Relaxed structures: Sr2AuBiO6

In Sr2AuBiO6, every Au atom was replaced by Ga, Y or In. Each began in the structure of Sr2AuBiO6, and the atoms and the lattice relaxed within its symmetry.

Sr2AuBiO6 (C2/m), relaxed in LDA (SIESTA):
{"group": "C2/m", "cell": {"a": 11.215, "b": 5.529, "c": 5.083, "beta": 112.21}, "sites": [["Au", "2d", 0, 0.5, 0.5], ["Bi", "2a", 0, 0, 0], ["O", "4i", 0.1921, 0, 0.2754], ["O", "8j", 0.0832, 0.2617, 0.8024], ["Sr", "4i", 0.2386, 0.5, 0.2111]]}

Sr2GaBiO6 (C2/m), relaxed in PBEsol (our DFT code):
{"group": "C2/m", "cell": {"a": 9.817, "b": 5.665, "c": 5.743, "beta": 125.48}, "sites": [["Bi", "2a", 0, 0, 0], ["Ga", "2d", 0, 0.5, 0.5], ["O", "4i", 0.2424, 0.5, 0.82], ["O", "8j", 0.0437, 0.2563, 0.301], ["Sr", "4i", 0.2482, 0, 0.7394]]}

Sr2GaBiO6 (C2/m), relaxed in LDA (SIESTA):
{"group": "C2/m", "cell": {"a": 9.762, "b": 5.62, "c": 5.734, "beta": 125.47}, "sites": [["Bi", "2a", 0, 0, 0], ["Ga", "2d", 0, 0.5, 0.5], ["O", "4i", 0.2402, 0.5, 0.8213], ["O", "8j", 0.0465, 0.2577, 0.3058], ["Sr", "4i", 0.2472, 0, 0.7386]]}

Sr2YBiO6 (C2/m), relaxed in PBEsol (our DFT code):
{"group": "C2/m", "cell": {"a": 10.198, "b": 5.937, "c": 5.949, "beta": 125.0}, "sites": [["Bi", "2a", 0, 0, 0], ["O", "4i", 0.2414, 0, 0.342], ["O", "8j", 0.0576, 0.2459, 0.8159], ["Sr", "4i", 0.2481, 0.5, 0.2301], ["Y", "2d", 0, 0.5, 0.5]]}

Sr2YBiO6 (C2/m), relaxed in LDA (SIESTA):
{"group": "C2/m", "cell": {"a": 10.138, "b": 5.877, "c": 5.925, "beta": 124.99}, "sites": [["Bi", "2a", 0, 0, 0], ["O", "4i", 0.2434, 0, 0.346], ["O", "8j", 0.0599, 0.2479, 0.8164], ["Sr", "4i", 0.2482, 0.5, 0.23], ["Y", "2d", 0, 0.5, 0.5]]}

Sr2InBiO6 (C2/m), relaxed in PBEsol (our DFT code):
{"group": "C2/m", "cell": {"a": 10.119, "b": 5.836, "c": 5.894, "beta": 125.39}, "sites": [["Bi", "2a", 0, 0, 0], ["In", "2d", 0, 0.5, 0.5], ["O", "4i", 0.2461, 0, 0.3428], ["O", "8j", 0.0564, 0.2488, 0.8102], ["Sr", "4i", 0.2499, 0.5, 0.2344]]}

Sr2InBiO6 (C2/m), relaxed in LDA (SIESTA):
{"group": "C2/m", "cell": {"a": 10.078, "b": 5.78, "c": 5.882, "beta": 125.46}, "sites": [["Bi", "2a", 0, 0, 0], ["In", "2d", 0, 0.5, 0.5], ["O", "4i", 0.2481, 0, 0.3478], ["O", "8j", 0.0597, 0.2505, 0.8119], ["Sr", "4i", 0.2497, 0, 0.7651]]}

Sr2GaBiO6 (C2/m), held on the lattice of Sr2AuBiO6, relaxed in r2SCAN (our DFT code):
{"group": "C2/m", "cell": {"a": 11.364, "b": 5.587, "c": 5.154, "beta": 112.35}, "sites": [["Bi", "2a", 0, 0, 0], ["Ga", "2d", 0, 0.5, 0.5], ["O", "4i", 0.189, 0, 0.2754], ["O", "8j", 0.0676, 0.2676, 0.7881], ["Sr", "4i", 0.2421, 0.5, 0.2007]]}

Sr2GaBiO6 (C2/m), held on the lattice of Sr2AuBiO6, relaxed in PBEsol (our DFT code):
{"group": "C2/m", "cell": {"a": 11.365, "b": 5.567, "c": 5.128, "beta": 112.46}, "sites": [["Bi", "2a", 0, 0, 0], ["Ga", "2d", 0, 0.5, 0.5], ["O", "4i", 0.1897, 0, 0.2786], ["O", "8j", 0.0704, 0.2676, 0.7904], ["Sr", "4i", 0.2429, 0.5, 0.2009]]}

Sr2GaBiO6 (C2/m), held on the lattice of Sr2AuBiO6, relaxed in LDA (SIESTA):
{"group": "C2/m", "cell": {"a": 11.215, "b": 5.529, "c": 5.082, "beta": 112.19}, "sites": [["Bi", "2a", 0, 0, 0], ["Ga", "2d", 0, 0.5, 0.5], ["O", "4i", 0.1949, 0, 0.2768], ["O", "8j", 0.0732, 0.2687, 0.7902], ["Sr", "4i", 0.2414, 0.5, 0.201]]}
